Relaxed structures: InGa7As3Sb5

One point defect at a time was put into InGa7As3Sb5: Ga vacancy (site 4 of 7); As vacancy (site 2 of 3); Sb vacancy (site 2 of 5). The perfect cell has 32 atoms. Its lattice was held, and the atoms relaxed.

InGa7As3Sb5 (Pm), relaxed in r2SCAN:
{"group": "Pm", "cell": {"a": 6.981, "b": 4.236, "c": 14.728, "beta": 90.04}, "sites": [["As", "1a", 0.3733, 0, 0.6741], ["As", "1a", 0.8732, 0, 0.8357], ["As", "1b", 0.8734, 0.5, 0.0746], ["Ga", "1a", 0.0133, 0, 0.6799], ["Ga", "1a", 0.5129, 0, 0.8266], ["Ga", "1a", 0.9925, 0, 0.1496], ["Ga", "1b", 0.4912, 0.5, 0.602], ["Ga", "1b", 0.5177, 0.5, 0.0736], ["Ga", "1b", 0.9859, 0.5, 0.9137], ["Ga", "1b", 0.9934, 0.5, 0.4207], ["In", "1a", 0.4958, 0, 0.3333], ["Sb", "1a", 0.373, 0, 0.1535], ["Sb", "1a", 0.8918, 0, 0.3257], ["Sb", "1b", 0.3654, 0.5, 0.4348], ["Sb", "1b", 0.3732, 0.5, 0.909], ["Sb", "1b", 0.8731, 0.5, 0.5933]]}

InGa7As3Sb5 (Pm), relaxed in PBEsol:
{"group": "Pm", "cell": {"a": 6.951, "b": 4.224, "c": 14.674, "beta": 90.03}, "sites": [["As", "1a", 0.3735, 0, 0.674], ["As", "1a", 0.8735, 0, 0.8357], ["As", "1b", 0.8738, 0.5, 0.0746], ["Ga", "1a", 0.0136, 0, 0.6797], ["Ga", "1a", 0.5132, 0, 0.8268], ["Ga", "1a", 0.9922, 0, 0.1493], ["Ga", "1b", 0.4914, 0.5, 0.6023], ["Ga", "1b", 0.5177, 0.5, 0.0738], ["Ga", "1b", 0.9858, 0.5, 0.9136], ["Ga", "1b", 0.9925, 0.5, 0.4205], ["In", "1a", 0.4953, 0, 0.3335], ["Sb", "1a", 0.3729, 0, 0.1536], ["Sb", "1a", 0.892, 0, 0.3253], ["Sb", "1b", 0.3655, 0.5, 0.435], ["Sb", "1b", 0.3729, 0.5, 0.9091], ["Sb", "1b", 0.8734, 0.5, 0.5932]]}

A neutral Ga vacancy (site 4 of 7) in InGa7As3Sb5 (Pm), 32-atom cell, relaxed in r2SCAN:
31
Lattice="-6.9808 4.2359 0.0022 6.9808 4.2359 -0.0022 0.0046 -4.2359 -14.728" pbc="T T T"
Ga 0.139 -2.118 -13.407
Sb -2.583 2.118 -13.392
Ga 0.128 2.118 -13.401
Sb -2.563 -2.118 -13.299
As 0.889 0.002 -12.229
As 0.889 4.234 -12.229
Ga -3.587 0.018 -12.145
Ga 3.394 -0.018 -12.147
As -2.616 -0.069 -9.878
Ga -0.067 0.031 -9.919
As 4.365 0.069 -9.88
Ga -0.067 4.205 -9.919
Ga 3.49 2.118 -8.665
Sb -6.175 2.118 -8.592
Sb 0.754 2.118 -8.502
Sb -3.281 2.118 -8.392
Sb 4.354 2.118 -6.186
Ga -0.022 6.354 -6.011
Ga -0.302 2.118 -5.896
In -3.212 0.54 -5.023
In -3.212 3.696 -5.023
Sb 0.914 0 -4.753
Sb 0.914 4.236 -4.753
Sb -2.524 4.213 -2.277
Sb 4.457 4.259 -2.28
Ga 0.139 -0.03 -2.17
Ga 0.139 4.266 -2.17
As 0.928 2.118 -1.057
Ga 3.406 2.118 -1.146
Ga -3.518 2.118 -1.028
As 0.964 6.354 -1.013

A neutral Ga vacancy (site 4 of 7) in InGa7As3Sb5 (Pm), 32-atom cell, relaxed in PBEsol:
31
Lattice="-6.9506 4.2241 0.0021 6.9506 4.2241 -0.0021 0.0043 -4.2241 -14.6735" pbc="T T T"
Ga 0.143 -2.112 -13.351
Sb -2.572 2.112 -13.363
Ga 0.13 2.112 -13.348
Sb -2.55 -2.112 -13.232
As 0.88 0 -12.177
As 0.88 4.224 -12.177
Ga -3.574 0.03 -12.093
Ga 3.376 -0.03 -12.095
Ga -0.063 0.024 -9.863
Ga -0.063 4.2 -9.863
As -2.602 -0.062 -9.821
As 4.349 0.062 -9.823
Ga 3.469 2.112 -8.633
Sb -6.132 2.112 -8.532
Sb 0.738 2.112 -8.449
Sb -3.235 2.112 -8.281
Sb 4.334 2.112 -6.155
Ga -0.013 6.336 -5.967
Ga -0.391 2.112 -5.882
In -3.18 0.544 -5.056
In -3.18 3.68 -5.056
Sb 0.92 0.029 -4.752
Sb 0.92 4.195 -4.752
Sb -2.515 4.194 -2.295
Sb 4.436 4.255 -2.297
Ga 0.145 -0.029 -2.177
Ga 0.145 4.254 -2.177
Ga 3.384 2.112 -1.174
As 0.914 2.112 -1.059
Ga -3.505 2.112 -1.028
As 0.956 6.336 -1.016

A neutral As vacancy (site 2 of 3) in InGa7As3Sb5 (Pm), 32-atom cell, relaxed in r2SCAN:
31
Lattice="-6.9808 4.2359 0.0022 6.9808 4.2359 -0.0022 0.0046 -4.2359 -14.728" pbc="T T T"
Ga 0.113 -2.147 -13.405
Ga 0.113 2.147 -13.405
Sb -2.578 -1.937 -13.246
Sb -2.578 1.937 -13.246
As 1.024 0 -12.397
Ga 3.553 0 -12.284
As 0.956 4.236 -12.211
Ga -3.537 0 -11.366
Ga -0.272 4.236 -10.065
Ga 0.533 0 -10.018
As 4.248 0 -9.947
Ga -3.466 1.89 -9.28
Ga 3.515 2.346 -9.282
Sb -6.141 2.025 -8.699
Sb 0.84 2.211 -8.702
Sb -2.658 2.03 -6.635
Sb 4.323 2.206 -6.637
Ga -0.084 2.099 -6.167
Ga -0.084 6.372 -6.167
In -3.476 4.236 -5.104
In 3.497 4.236 -4.886
Sb 0.731 0 -4.781
Sb 0.699 4.236 -4.792
Sb -2.622 4.236 -2.372
Ga 0.048 0 -2.163
Ga 0.038 4.236 -2.174
Sb 4.361 4.236 -2.171
As 0.894 2.11 -1.057
As 0.894 6.361 -1.057
Ga 3.392 2.046 -1.006
Ga -3.589 2.19 -1.004

A neutral As vacancy (site 2 of 3) in InGa7As3Sb5 (Pm), 32-atom cell, relaxed in PBEsol:
31
Lattice="-6.9506 4.2241 0.0021 6.9506 4.2241 -0.0021 0.0043 -4.2241 -14.6735" pbc="T T T"
Ga 0.11 -2.138 -13.348
Ga 0.11 2.138 -13.348
Sb -2.571 -1.918 -13.196
Sb -2.571 1.918 -13.196
As 1.027 0 -12.353
Ga 3.545 0 -12.233
As 0.949 4.224 -12.17
Ga -3.527 0 -11.338
Ga 0.573 0 -9.965
Ga -0.294 4.224 -10.033
As 4.202 0 -9.883
Ga -3.445 1.844 -9.266
Ga 3.506 2.38 -9.268
Sb -6.105 1.999 -8.658
Sb 0.846 2.225 -8.66
Sb -2.651 2.013 -6.632
Sb 4.299 2.211 -6.634
Ga -0.083 2.094 -6.136
Ga -0.083 6.354 -6.136
In -3.45 4.224 -5.106
In 3.484 4.224 -4.864
Sb 0.735 0 -4.759
Sb 0.691 4.224 -4.765
Sb -2.616 4.224 -2.377
Ga 0.035 4.224 -2.157
Sb 4.344 4.224 -2.157
Ga 0.053 0 -2.149
As 0.884 2.107 -1.05
As 0.884 6.341 -1.05
Ga 3.372 2.038 -1.004
Ga -3.578 2.187 -1.002

A neutral Sb vacancy (site 2 of 5) in InGa7As3Sb5 (Pm), 32-atom cell, relaxed in r2SCAN:
31
Lattice="-6.9808 4.2359 0.0022 6.9808 4.2359 -0.0022 0.0046 -4.2359 -14.728" pbc="T T T"
Ga 0.217 -2.127 -13.467
Ga 0.217 2.127 -13.467
Sb -2.487 -2.133 -13.425
Sb -2.487 2.133 -13.425
As 1.01 0 -12.336
As 0.989 4.236 -12.29
Ga -3.483 0 -12.216
Ga 3.524 0 -12.134
Ga -0.018 0 -10.072
As -2.523 0 -9.956
Ga 0.011 4.236 -9.982
As 4.482 0 -9.845
Ga 3.693 2.149 -8.751
Ga -3.287 2.087 -8.749
Sb 0.993 2.084 -8.745
Sb -5.988 2.152 -8.743
Ga 0.026 1.966 -6.264
Ga 0.026 6.506 -6.264
Sb -2.608 1.648 -6.21
Sb 4.372 2.588 -6.212
In -3.209 4.236 -4.976
Sb 0.984 0 -4.758
In 0.551 4.236 -4.799
Sb 4.339 4.236 -2.645
Sb -2.398 4.236 -2.255
Ga 0.012 0 -2.219
Ga 0.267 4.236 -2.105
Ga -3.461 2.032 -1.172
Ga 3.52 2.204 -1.174
As 1.023 2.071 -1.099
As 1.023 6.401 -1.099

A neutral Sb vacancy (site 2 of 5) in InGa7As3Sb5 (Pm), 32-atom cell, relaxed in PBEsol:
31
Lattice="-6.9506 4.2241 0.0021 6.9506 4.2241 -0.0021 0.0043 -4.2241 -14.6735" pbc="T T T"
Sb -2.476 -2.13 -13.39
Ga 0.219 -2.118 -13.424
Sb -2.476 2.13 -13.39
Ga 0.219 2.118 -13.424
As 1.006 0 -12.289
Ga -3.473 0 -12.178
As 0.978 4.224 -12.245
Ga 3.511 0 -12.077
Ga -0.026 0 -10.028
As -2.522 0 -9.912
Ga 0.009 4.224 -9.936
As 4.459 0 -9.787
Sb -5.966 2.149 -8.693
Ga -3.271 2.076 -8.687
Sb 0.985 2.076 -8.695
Ga 3.679 2.148 -8.689
Ga 0.009 1.941 -6.219
Ga 0.009 6.507 -6.219
Sb -2.628 1.598 -6.138
Sb 4.323 2.627 -6.14
In -3.142 4.224 -4.978
In 0.527 4.224 -4.802
Sb 1.022 0 -4.737
Sb 4.306 4.224 -2.725
Sb -2.369 4.224 -2.251
Ga 0.003 0 -2.238
Ga 0.285 4.224 -2.097
Ga -3.436 2.01 -1.195
Ga 3.515 2.214 -1.197
As 1.024 2.055 -1.11
As 1.024 6.393 -1.11
